Trigonal Cd2Hg4STe5 from first principles

The starting structure is that of HgTe (F-43m), with 1/6 of the Te replaced by S and 1/3 of the Hg replaced by Cd in one ordered arrangement.

Structure relaxed by r2SCAN in our DFT code. Relaxed separately: PBEsol (our DFT code) and the machine-learned potential PET-MAD-S 1.6.

Computing times, on virtual CPUs of a shared AMD EPYC server
Method | k-points | One run
r2SCAN (our DFT code) | 6×6×1 | 45 s on 1 CPU
PBEsol (our DFT code) | 6×6×1 | 48 s on 1 CPU
r2SCAN+SOC (our DFT code) | 6×6×1 | 40 s on 4 CPUs
PBE0 (VASP) | 3×3×1 | not given
HSE06 (VASP) | 3×3×1 | not given
PET-MAD-S 1.6 | n/a | under 1 s on 1 CPU
One run is the wall time to compute the 12-atom cell from scratch, at fixed geometry with those k-points, plus any analysis of its bands, orbitals and charges, which differs between methods.

The formation energy's elemental references include the S8 molecule.

data_Cd2Hg4STe5
_symmetry_space_group_name_H-M 'P3m1'
_symmetry_Int_Tables_number 156
_cell_length_a 4.574
_cell_length_b 4.574
_cell_length_c 22.362
_cell_angle_alpha 90
_cell_angle_beta 90
_cell_angle_gamma 120
loop_
_atom_site_label
_atom_site_fract_x
_atom_site_fract_y
_atom_site_fract_z
S1 0 0 0.626
Cd1 0.6667 0.3333 0.3415
Cd2 0 0 0.5125
Te1 0 0 0.1245
Te2 0.3333 0.6667 0.2967
Te3 0.6667 0.3333 0.4678
Te4 0.3333 0.6667 0.781
Te5 0.6667 0.3333 0.9525
Hg1 0 0 0.9981
Hg2 0.3333 0.6667 0.1703
Hg3 0.3333 0.6667 0.6534
Hg4 0.6667 0.3333 0.8257

Formation energy (eV/atom): r2SCAN gives −0.313, PBEsol gives −0.221, PET-MAD-S 1.6 gives −0.326
Volume per atom (Å³): r2SCAN gives 33.76, PBEsol gives 32.77, PET-MAD-S 1.6 gives 33.81
Bulk modulus (GPa): PBEsol gives 43
Shear modulus (GPa): PBEsol gives 14

It has no band gap in r2SCAN. PBE0 typically makes a semiconductor's gap 0.5 eV too wide. The hybrid PBE0 in the program VASP disagrees on the band gap, giving 0.49 eV.

At 0 K, r2SCAN finds no imaginary vibration at the zone centre, though PET-MAD-S 1.6 finds a vibration that is very soft or unstable.